Computed properties of Mo3ReSe4Te4 (Pm)

The starting structure is that of MoTe2 (P6_3/mmc), with 1/2 of the Te replaced by Se and 1/4 of the Mo replaced by Re in one ordered arrangement.

How was it computed?
Structure relaxed by r2SCAN+rVV10 in the program VASP. Relaxed separately: rev-vdW-DF2 (VASP).

Computing times, on virtual CPUs of a shared AMD EPYC server
Method | k-points | One run
r2SCAN+rVV10 (VASP) | 5×9×2 | 3 min on 6 CPUs
rev-vdW-DF2 (VASP) | 5×9×2 | 1.8 min on 6 CPUs
SCAN (VASP) | 5×9×2 | 8 min on 2 CPUs
One run is the wall time to compute the 12-atom cell from scratch, at fixed geometry with those k-points, plus any analysis of its bands, orbitals and charges, which differs between methods.

A machine-learned potential finds that this structure, once disturbed, distorts and gains at least 10 meV per atom. The density of states is a broadened average over interpolated bands, and can be 20% or more from the value at the Fermi level itself.

Where are the atoms?
data_Mo3ReSe4Te4
_symmetry_space_group_name_H-M 'Pm'
_symmetry_Int_Tables_number 6
_cell_length_a 5.969
_cell_length_b 3.383
_cell_length_c 13.687
_cell_angle_alpha 90
_cell_angle_beta 90.02
_cell_angle_gamma 90
loop_
_atom_site_label
_atom_site_fract_x
_atom_site_fract_y
_atom_site_fract_z
Se1 0.6664 0.5 0.1208
Se2 0.3246 0.5 0.6256
Se3 0.1672 0 0.1211
Se4 0.3241 0.5 0.8847
Mo1 0.8348 0 0.2384
Mo2 0.6189 0.5 0.7554
Mo3 0.3349 0.5 0.2386
Te1 0.8433 0 0.632
Te2 0.6669 0.5 0.3745
Te3 0.8436 0 0.8792
Te4 0.1671 0 0.3744
Re1 0.2083 0 0.7552

What does the calculation predict?
Formation energy (eV/atom): r2SCAN+rVV10 gives −0.370, rev-vdW-DF2 gives −0.322
Volume per atom (Å³): r2SCAN+rVV10 gives 23.03, rev-vdW-DF2 gives 22.75
Density of states within 0.4 eV of E_F (states/eV per atom): r2SCAN+rVV10 gives 0.27, rev-vdW-DF2 gives 0.27

It has no band gap in r2SCAN+rVV10, and the states at the Fermi level are mainly Mo d and Re d.